Relaxed structures: CdAs2

The amount of Bi in CdAs2 was varied, by putting it in place of one As atom in cells of 24 and 6 atoms. In each cell the atoms and the lattice relaxed.

CdAs2 (I4122), relaxed in AM05 (SIESTA):
{"group": "I4_122", "cell": {"a": 7.979, "c": 4.665}, "sites": [["As", "8f", 0.0571, 0.25, 0.625], ["Cd", "4a", 0, 0, 0]]}

Bi substituting for As in CdAs2 (I4122), 6.25% Bi, relaxed in HSE06 (VASP):
24
Lattice="8.01 0.012 4.7373 8.01 -0.012 -4.7373 0 8.2212 4.7576" pbc="T T T"
As 9.975 0.454 -2.902
As 8.495 2.032 -1.786
As 9.977 3.531 -0.567
As 5.999 4.649 -0.592
Cd 7.976 0.01 -0.018
Bi 3.788 2.054 0.597
As 11.518 2.054 0.597
Cd 7.976 4.098 1.213
As 9.977 0.577 1.761
As 6.039 7.655 1.774
Cd 11.975 4.139 2.335
Cd 3.95 4.285 2.497
As 8.495 2.076 2.981
As 7.54 6.164 2.976
Cd 3.95 8.043 3.455
Cd 11.975 8.19 3.617
As 9.975 3.654 4.096
As 6.039 4.674 4.179
As 4.517 6.169 5.345
As 12.527 6.172 5.345
Cd 8.03 4.122 5.955
As 5.999 7.68 6.544
As 7.518 6.176 7.713
Cd 8.03 8.231 9.472

Bi substituting for As in CdAs2 (I4122), 6.25% Bi, relaxed in PBEsol (GPAW):
24
Lattice="7.8758 0.0059 4.689 7.8758 -0.0059 -4.689 0 8.1209 4.6988" pbc="T T T"
As 9.812 0.418 -2.882
As 8.305 2.008 -1.777
As 9.805 3.52 -0.558
As 5.908 4.564 -0.595
Cd 7.84 0.012 -0.028
Bi 3.787 2.029 0.589
As 11.376 2.029 0.589
Cd 7.84 4.047 1.205
As 9.805 0.539 1.735
As 5.937 7.607 1.756
Cd 11.784 4.079 2.31
Cd 3.852 4.262 2.456
As 7.463 6.09 2.938
As 8.305 2.051 2.954
Cd 3.852 7.918 3.42
Cd 11.784 8.101 3.566
As 9.812 3.641 4.059
As 5.937 4.573 4.12
Cd 7.889 0.007 4.663
As 4.4 6.085 5.288
As 12.275 6.1 5.277
Cd 7.889 4.064 5.892
As 5.908 7.616 6.471
As 7.453 6.096 7.627

Bi substituting for As in CdAs2 (I4122), 6.25% Bi, relaxed in r2SCAN (VASP):
24
Lattice="7.9858 0.0085 4.7413 7.9858 -0.0085 -4.7413 0 8.2347 4.7556" pbc="T T T"
As 9.947 0.454 -2.906
As 8.455 2.038 -1.79
As 9.947 3.543 -0.566
As 5.987 4.657 -0.599
Cd 7.949 0.01 -0.024
Bi 3.802 2.058 0.596
As 11.501 2.058 0.596
Cd 7.949 4.105 1.216
As 9.947 0.572 1.758
As 6.017 7.676 1.771
Cd 11.94 4.147 2.333
Cd 3.928 4.299 2.49
As 8.455 2.077 2.983
As 7.528 6.175 2.974
Cd 3.928 8.051 3.458
Cd 11.94 8.203 3.615
As 9.947 3.661 4.099
As 6.017 4.674 4.177
Cd 8.004 0.008 4.718
As 4.488 6.178 5.348
As 12.474 6.181 5.342
Cd 8.004 4.124 5.957
As 5.987 7.693 6.547
As 7.518 6.184 7.715

Bi substituting for As in CdAs2 (I4122), 6.25% Bi, relaxed in AM05 (SIESTA):
24
Lattice="7.8943 0.0039 4.6895 7.8943 -0.0039 -4.6895 0 8.1687 4.6956" pbc="T T T"
As 9.838 0.425 -2.882
As 8.316 2.028 -1.781
As 9.828 3.548 -0.554
As 5.923 4.592 -0.598
Cd 7.849 0.02 -0.037
Bi 3.815 2.042 0.588
As 11.415 2.042 0.588
Cd 7.849 4.063 1.212
As 9.828 0.535 1.729
As 5.95 7.655 1.755
Cd 11.813 4.101 2.307
Cd 3.856 4.291 2.451
As 7.492 6.126 2.936
As 8.316 2.056 2.956
Cd 3.856 7.961 3.421
Cd 11.813 8.151 3.564
As 9.838 3.658 4.058
As 5.95 4.597 4.116
As 4.398 6.119 5.29
As 12.292 6.137 5.271
Cd 7.909 4.09 5.889
As 5.923 7.66 6.47
As 7.486 6.13 7.625
Cd 7.909 8.17 9.361

Bi substituting for As in CdAs2 (I4122), 25% Bi, relaxed in HSE06 (VASP):
6
Lattice="0 0.0373 4.83 3.9447 4.3205 2.4461 -3.9447 4.3205 2.4461" pbc="T T T"
As 0.466 2.174 3.034
As 1.919 3.744 4.201
As -2.026 4.925 4.314
Cd -0.099 0.244 4.869
Cd -0.099 4.142 6.029
Bi -0.163 6.513 7.895

Bi substituting for As in CdAs2 (I4122), 25% Bi, relaxed in PBEsol (GPAW):
6
Lattice="0 0.0129 4.7701 3.843 4.2786 2.3942 -3.843 4.2786 2.3942" pbc="T T T"
As 0.402 2.144 2.986
As 1.882 3.71 4.166
As -1.961 4.857 4.2
Cd -0.137 0.235 4.787
Cd -0.137 4.066 5.955
Bi -0.048 6.429 7.765

Bi substituting for As in CdAs2 (I4122), 25% Bi, relaxed in r2SCAN (VASP):
6
Lattice="0 0.0247 4.832 3.9137 4.3428 2.4357 -3.9137 4.3428 2.4357" pbc="T T T"
As 0.438 2.181 3.03
As 1.908 3.749 4.202
As -2.006 4.955 4.293
Cd -0.108 0.235 4.861
Cd -0.108 4.151 6.031
Bi -0.124 6.536 7.881

Bi substituting for As in CdAs2 (I4122), 25% Bi, relaxed in AM05 (SIESTA):
6
Lattice="0 0.0045 4.7612 3.7935 4.342 2.3817 -3.7935 4.342 2.3817" pbc="T T T"
As 0.35 2.173 2.976
As 1.861 3.732 4.161
As -1.933 4.955 4.174
Cd -0.147 0.225 4.758
Cd -0.147 4.125 5.956
Bi 0.017 6.517 7.739
